Relaxed structures: As2Se3

Sheets with different numbers of (010) layers were taken from layered As2Se3, stacked as in the bulk. Each sheet stands free in vacuum, and its atoms and in-plane lattice relaxed.

As2Se3 (P21/c), relaxed in PBE+D3(BJ) (VASP):
{"group": "P2_1/c", "cell": {"a": 4.072, "b": 9.705, "c": 12.823, "beta": 107.97}, "sites": [["As", "4e", 0.0876, 0.1704, 0.9875], ["As", "4e", 0.3494, 0.1933, 0.2604], ["Se", "4e", 0.1215, 0.6125, 0.1002], ["Se", "4e", 0.3252, 0.0824, 0.8435], ["Se", "4e", 0.4278, 0.7004, 0.8817]]}

A sheet of As2Se3 (P21/c), 1 layer, relaxed in PBE+D3(BJ) (VASP):
10
Lattice="4.2067 0.0185 0 -0.0527 12.0733 0 0 0 16.2501" pbc="T T F"
Se 2.202 4.855 6.642
Se 2.178 10.179 6.641
As 3.758 3.137 7.501
As 3.72 11.91 7.501
Se 0.181 7.508 7.617
Se 2.31 1.481 8.633
As 1.643 5.864 8.749
As 1.628 9.165 8.749
Se 0.101 4.133 9.609
Se 0.072 10.882 9.608
